Relaxed structures: Ti2VMoTe8

In Ti2VMoTe8, every Te atom was replaced by S or Se. Each began in the structure of Ti2VMoTe8, and the atoms and the lattice relaxed within its symmetry.

Ti2VMoTe8 (Pmm2), spin-polarized, relaxed in rev-vdW-DF2 (VASP):
{"group": "Pmm2", "cell": {"a": 3.639, "b": 13.592, "c": 6.332}, "sites": [["Mo", "1c", 0.5, 0, 0.6684], ["Te", "2g", 0, 0.1292, 0.8346], ["Te", "2g", 0, 0.3678, 0.1681], ["Te", "2h", 0.5, 0.1264, 0.328], ["Te", "2h", 0.5, 0.3676, 0.6677], ["Ti", "1b", 0, 0.5, 0.836], ["Ti", "1d", 0.5, 0.5, 0.3362], ["V", "1a", 0, 0, 0.1624]]}

Ti2VMoS8 (Pmm2), relaxed in rev-vdW-DF2 (VASP):
{"group": "Pmm2", "cell": {"a": 3.244, "b": 11.911, "c": 5.629}, "sites": [["Mo", "1c", 0.5, 0, 0.6664], ["S", "2g", 0, 0.1259, 0.84], ["S", "2g", 0, 0.3722, 0.1662], ["S", "2h", 0.5, 0.1239, 0.3275], ["S", "2h", 0.5, 0.372, 0.6659], ["Ti", "1b", 0, 0.5, 0.8328], ["Ti", "1d", 0.5, 0.5, 0.333], ["V", "1a", 0, 0, 0.1689]]}

Ti2VMoSe8 (Pmm2), relaxed in rev-vdW-DF2 (VASP):
{"group": "Pmm2", "cell": {"a": 3.391, "b": 12.603, "c": 5.891}, "sites": [["Mo", "1c", 0.5, 0, 0.6649], ["Se", "2g", 0, 0.1277, 0.8372], ["Se", "2g", 0, 0.3704, 0.1683], ["Se", "2h", 0.5, 0.1256, 0.3259], ["Se", "2h", 0.5, 0.3702, 0.6679], ["Ti", "1b", 0, 0.5, 0.8352], ["Ti", "1d", 0.5, 0.5, 0.3354], ["V", "1a", 0, 0, 0.1661]]}
